Relaxed structures: Ti2N2S

In Ti2N2S, every S atom was replaced by O, Se or Te. Each began in the structure of Ti2N2S, and the atoms and the lattice relaxed within its symmetry.

Ti2N2S (P-3m1), relaxed in r2SCAN (our DFT code):
{"group": "P-3m1", "cell": {"a": 3.38, "c": 6.118}, "sites": [["N", "2d", "1/3", "2/3", 0.6345], ["S", "1a", 0, 0, 0], ["Ti", "2d", "1/3", "2/3", 0.3016]]}

Ti2N2S (P-3m1), relaxed in PBEsol (our DFT code):
{"group": "P-3m1", "cell": {"a": 3.355, "c": 6.071}, "sites": [["N", "2d", "1/3", "2/3", 0.6361], ["S", "1a", 0, 0, 0], ["Ti", "2d", "1/3", "2/3", 0.3008]]}

Ti2N2S (P-3m1), relaxed in TM (VASP):
{"group": "P-3m1", "cell": {"a": 3.383, "c": 6.111}, "sites": [["N", "2d", "1/3", "2/3", 0.6356], ["S", "1a", 0, 0, 0], ["Ti", "2d", "1/3", "2/3", 0.2997]]}

Ti2N2S (P-3m1), relaxed in r2SCAN+D3(BJ) (our DFT code):
{"group": "P-3m1", "cell": {"a": 3.365, "c": 6.087}, "sites": [["N", "2d", "1/3", "2/3", 0.6349], ["S", "1a", 0, 0, 0], ["Ti", "2d", "1/3", "2/3", 0.3006]]}

Ti2N2S (P-3m1), relaxed in HSE06 (our DFT code):
{"group": "P-3m1", "cell": {"a": 3.366, "c": 6.078}, "sites": [["N", "2d", "1/3", "2/3", 0.6337], ["S", "1a", 0, 0, 0], ["Ti", "2d", "1/3", "2/3", 0.302]]}

Ti2N2O (P-3m1), unstable to distortion according to a learned potential, relaxed in PBEsol (our DFT code):
{"group": "P-3m1", "cell": {"a": 3.255, "c": 5.321}, "sites": [["N", "2d", "1/3", "2/3", 0.6507], ["O", "1a", 0, 0, 0], ["Ti", "2d", "1/3", "2/3", 0.265]]}

Ti2N2O (P-3m1), unstable to distortion according to a learned potential, relaxed in TM (VASP):
{"group": "P-3m1", "cell": {"a": 3.287, "c": 5.348}, "sites": [["N", "2d", "1/3", "2/3", 0.6512], ["O", "1a", 0, 0, 0], ["Ti", "2d", "1/3", "2/3", 0.2644]]}

Ti2N2O (P-3m1), unstable to distortion according to a learned potential, relaxed in r2SCAN+D3(BJ) (our DFT code):
{"group": "P-3m1", "cell": {"a": 3.256, "c": 5.339}, "sites": [["N", "2d", "1/3", "2/3", 0.6508], ["O", "1a", 0, 0, 0], ["Ti", "2d", "1/3", "2/3", 0.265]]}

Ti2N2O (P-3m1), unstable to distortion according to a learned potential, relaxed in HSE06 (our DFT code):
{"group": "P-3m1", "cell": {"a": 3.255, "c": 5.342}, "sites": [["N", "2d", "1/3", "2/3", 0.6495], ["O", "1a", 0, 0, 0], ["Ti", "2d", "1/3", "2/3", 0.2672]]}

Ti2N2Se (P-3m1), relaxed in r2SCAN (our DFT code):
{"group": "P-3m1", "cell": {"a": 3.413, "c": 6.362}, "sites": [["N", "2d", "1/3", "2/3", 0.6317], ["Se", "1a", 0, 0, 0], ["Ti", "2d", "1/3", "2/3", 0.3131]]}

Ti2N2Se (P-3m1), relaxed in PBEsol (our DFT code):
{"group": "P-3m1", "cell": {"a": 3.386, "c": 6.326}, "sites": [["N", "2d", "1/3", "2/3", 0.6336], ["Se", "1a", 0, 0, 0], ["Ti", "2d", "1/3", "2/3", 0.3134]]}

Ti2N2Se (P-3m1), relaxed in TM (VASP):
{"group": "P-3m1", "cell": {"a": 3.415, "c": 6.346}, "sites": [["N", "2d", "1/3", "2/3", 0.6334], ["Se", "1a", 0, 0, 0], ["Ti", "2d", "1/3", "2/3", 0.311]]}

Ti2N2Se (P-3m1), relaxed in r2SCAN+D3(BJ) (our DFT code):
{"group": "P-3m1", "cell": {"a": 3.398, "c": 6.326}, "sites": [["N", "2d", "1/3", "2/3", 0.6322], ["Se", "1a", 0, 0, 0], ["Ti", "2d", "1/3", "2/3", 0.312]]}

Ti2N2Se (P-3m1), relaxed in HSE06 (our DFT code):
{"group": "P-3m1", "cell": {"a": 3.402, "c": 6.304}, "sites": [["N", "2d", "1/3", "2/3", 0.6309], ["Se", "1a", 0, 0, 0], ["Ti", "2d", "1/3", "2/3", 0.3125]]}

Ti2N2Te (P-3m1), relaxed in PBEsol (our DFT code):
{"group": "P-3m1", "cell": {"a": 3.425, "c": 6.857}, "sites": [["N", "2d", "1/3", "2/3", 0.6292], ["Te", "1a", 0, 0, 0], ["Ti", "2d", "1/3", "2/3", 0.3369]]}

Ti2N2Te (P-3m1), relaxed in TM (VASP):
{"group": "P-3m1", "cell": {"a": 3.451, "c": 6.845}, "sites": [["N", "2d", "1/3", "2/3", 0.6295], ["Te", "1a", 0, 0, 0], ["Ti", "2d", "1/3", "2/3", 0.3328]]}

Ti2N2Te (P-3m1), relaxed in r2SCAN+D3(BJ) (our DFT code):
{"group": "P-3m1", "cell": {"a": 3.435, "c": 6.875}, "sites": [["N", "2d", "1/3", "2/3", 0.6275], ["Te", "1a", 0, 0, 0], ["Ti", "2d", "1/3", "2/3", 0.3354]]}

Ti2N2Te (P-3m1), relaxed in HSE06 (our DFT code):
{"group": "P-3m1", "cell": {"a": 3.434, "c": 6.869}, "sites": [["N", "2d", "1/3", "2/3", 0.6262], ["Te", "1a", 0, 0, 0], ["Ti", "2d", "1/3", "2/3", 0.3359]]}

Ti2N2Se (P-3m1), held on the lattice of Ti2N2S, relaxed in r2SCAN (our DFT code):
{"group": "P-3m1", "cell": {"a": 3.38, "c": 6.118}, "sites": [["N", "2d", "1/3", "2/3", 0.6343], ["Se", "1a", 0, 0, 0], ["Ti", "2d", "1/3", "2/3", 0.3087]]}

Ti2N2Se (P-3m1), held on the lattice of Ti2N2S, relaxed in PBEsol (our DFT code):
{"group": "P-3m1", "cell": {"a": 3.355, "c": 6.071}, "sites": [["N", "2d", "1/3", "2/3", 0.6363], ["Se", "1a", 0, 0, 0], ["Ti", "2d", "1/3", "2/3", 0.3089]]}

Ti2N2Se (P-3m1), held on the lattice of Ti2N2S, relaxed in TM (VASP):
{"group": "P-3m1", "cell": {"a": 3.384, "c": 6.11}, "sites": [["N", "2d", "1/3", "2/3", 0.6361], ["Se", "1a", 0, 0, 0], ["Ti", "2d", "1/3", "2/3", 0.307]]}

Ti2N2Se (P-3m1), held on the lattice of Ti2N2S, relaxed in r2SCAN+D3(BJ) (our DFT code):
{"group": "P-3m1", "cell": {"a": 3.365, "c": 6.088}, "sites": [["N", "2d", "1/3", "2/3", 0.6346], ["Se", "1a", 0, 0, 0], ["Ti", "2d", "1/3", "2/3", 0.3078]]}

Ti2N2Se (P-3m1), held on the lattice of Ti2N2S, relaxed in HSE06 (our DFT code):
{"group": "P-3m1", "cell": {"a": 3.366, "c": 6.078}, "sites": [["N", "2d", "1/3", "2/3", 0.6335], ["Se", "1a", 0, 0, 0], ["Ti", "2d", "1/3", "2/3", 0.3086]]}
